Relaxed structures: TiPt2NiSi4

A uniaxial stress strained TiPt2NiSi4 along [010]. Positive strain is tensile. Indices refer to the conventional cell of the ordered crystal (Pm). The atoms and the rest of the lattice relaxed, so that the only stress is the imposed one.

TiPt2NiSi4 (Pm), -2% uniaxial strain along [010], relaxed in PBE (VASP):
{"group": "Pm", "cell": {"a": 5.549, "b": 3.437, "c": 6.17, "beta": 90.79}, "sites": [["Ni", "1a", 0.01, 0, 0.8066], ["Pt", "1a", 0.5059, 0, 0.6774], ["Pt", "1b", 0.9993, 0.5, 0.1961], ["Si", "1a", 0.1501, 0, 0.4439], ["Si", "1a", 0.6799, 0, 0.0538], ["Si", "1b", 0.3256, 0.5, 0.9204], ["Si", "1b", 0.837, 0.5, 0.5936], ["Ti", "1b", 0.4923, 0.5, 0.3082]]}

TiPt2NiSi4 (Pm), -1% uniaxial strain along [010], relaxed in PBE (VASP):
{"group": "Pm", "cell": {"a": 5.529, "b": 3.472, "c": 6.146, "beta": 90.8}, "sites": [["Ni", "1a", 0.0102, 0, 0.8066], ["Pt", "1a", 0.5062, 0, 0.6773], ["Pt", "1b", 0.9991, 0.5, 0.1968], ["Si", "1a", 0.1496, 0, 0.4424], ["Si", "1a", 0.6805, 0, 0.0552], ["Si", "1b", 0.325, 0.5, 0.9183], ["Si", "1b", 0.8375, 0.5, 0.5952], ["Ti", "1b", 0.4919, 0.5, 0.3082]]}

TiPt2NiSi4 (Pm), +1% uniaxial strain along [010], relaxed in PBE (VASP):
{"group": "Pm", "cell": {"a": 5.493, "b": 3.542, "c": 6.101, "beta": 90.84}, "sites": [["Ni", "1a", 0.0105, 0, 0.806], ["Pt", "1a", 0.5065, 0, 0.6774], ["Pt", "1b", 0.9986, 0.5, 0.1981], ["Si", "1a", 0.1491, 0, 0.4392], ["Si", "1a", 0.6821, 0, 0.058], ["Si", "1b", 0.3236, 0.5, 0.9144], ["Si", "1b", 0.8383, 0.5, 0.5985], ["Ti", "1b", 0.4912, 0.5, 0.3083]]}

TiPt2NiSi4 (Pm), +2% uniaxial strain along [010], relaxed in PBE (VASP):
{"group": "Pm", "cell": {"a": 5.475, "b": 3.577, "c": 6.078, "beta": 90.85}, "sites": [["Ni", "1a", 0.0108, 0, 0.8056], ["Pt", "1a", 0.5067, 0, 0.6775], ["Pt", "1b", 0.9983, 0.5, 0.1989], ["Si", "1a", 0.1491, 0, 0.4374], ["Si", "1a", 0.6828, 0, 0.0594], ["Si", "1b", 0.3227, 0.5, 0.9124], ["Si", "1b", 0.8387, 0.5, 0.6001], ["Ti", "1b", 0.4909, 0.5, 0.3084]]}

TiPt2NiSi4 (Pm), +2% uniaxial strain along [010], other dimensions held, relaxed in PBE (VASP):
{"group": "Pm", "cell": {"a": 5.511, "b": 3.577, "c": 6.124, "beta": 90.82}, "sites": [["Ni", "1a", 0.0098, 0, 0.804], ["Pt", "1a", 0.5056, 0, 0.6786], ["Pt", "1b", 0.9994, 0.5, 0.2], ["Si", "1a", 0.15, 0, 0.4384], ["Si", "1a", 0.684, 0, 0.0587], ["Si", "1b", 0.3223, 0.5, 0.9135], ["Si", "1b", 0.8372, 0.5, 0.599], ["Ti", "1b", 0.4916, 0.5, 0.3078]]}
